Relaxed structures: Ti2Nb2MoN5

Biaxial strain was applied to Ti2Nb2MoN5 in the (001) plane. Positive strain is tensile. Indices refer to the conventional cell of the ordered crystal (Cm). The atoms and the rest of the lattice relaxed, so that the only stress is the imposed one.

Ti2Nb2MoN5 (Cm), +1.2% biaxial strain in the (001) plane, relaxed in PBEsol (VASP):
{"group": "Cm", "cell": {"a": 10.331, "b": 3.028, "c": 7.416, "beta": 120.03}, "sites": [["Mo", "2a", 0.4981, 0.5, 0.9896], ["N", "2a", 0.0105, 0, 0.5102], ["N", "2a", 0.1107, 0.5, 0.9015], ["N", "2a", 0.191, 0, 0.3036], ["N", "2a", 0.2898, 0.5, 0.6905], ["N", "2a", 0.3976, 0, 0.0959], ["Nb", "2a", 0.299, 0.5, 0.2116], ["Nb", "2a", 0.4049, 0, 0.6094], ["Ti", "2a", 0.0887, 0.5, 0.3891], ["Ti", "2a", 0.2098, 0, 0.7985]]}

Ti2Nb2MoN5 (Cm), +2.4% biaxial strain in the (001) plane, relaxed in PBEsol (VASP):
{"group": "Cm", "cell": {"a": 10.454, "b": 3.064, "c": 7.349, "beta": 120.05}, "sites": [["Mo", "2a", 0.4973, 0.5, 0.9898], ["N", "2a", 0.0112, 0, 0.5103], ["N", "2a", 0.1102, 0.5, 0.9035], ["N", "2a", 0.1921, 0, 0.3026], ["N", "2a", 0.2892, 0.5, 0.6907], ["N", "2a", 0.3967, 0, 0.0954], ["Nb", "2a", 0.3006, 0.5, 0.2132], ["Nb", "2a", 0.4049, 0, 0.6099], ["Ti", "2a", 0.0898, 0.5, 0.3872], ["Ti", "2a", 0.208, 0, 0.7973]]}

Ti2Nb2MoN5 (Cm), +3.6% biaxial strain in the (001) plane, relaxed in PBEsol (VASP):
{"group": "Cm", "cell": {"a": 10.577, "b": 3.1, "c": 7.288, "beta": 120.14}, "sites": [["Mo", "2a", 0.0032, 0, 0.0092], ["N", "2a", 0.1043, 0.5, 0.9051], ["N", "2a", 0.2113, 0, 0.3085], ["N", "2a", 0.3065, 0.5, 0.698], ["N", "2a", 0.3904, 0, 0.0947], ["N", "2a", 0.4883, 0.5, 0.4903], ["Nb", "2a", 0.0952, 0.5, 0.3893], ["Nb", "2a", 0.198, 0, 0.7855], ["Ti", "2a", 0.2941, 0.5, 0.2044], ["Ti", "2a", 0.4085, 0, 0.6149]]}

Ti2Nb2MoN5 (Cm), +3.6% biaxial strain in the (001) plane, other dimensions held, relaxed in PBEsol (VASP):
{"group": "Cm", "cell": {"a": 10.576, "b": 3.1, "c": 7.555, "beta": 120.95}, "sites": [["Mo", "2a", 0.5, 0.5, 0.9911], ["N", "2a", 0.0086, 0, 0.5089], ["N", "2a", 0.1098, 0.5, 0.901], ["N", "2a", 0.1913, 0, 0.3049], ["N", "2a", 0.2916, 0.5, 0.692], ["N", "2a", 0.3974, 0, 0.0966], ["Nb", "2a", 0.2951, 0.5, 0.2101], ["Nb", "2a", 0.4056, 0, 0.6114], ["Ti", "2a", 0.0883, 0.5, 0.388], ["Ti", "2a", 0.2124, 0, 0.7959]]}
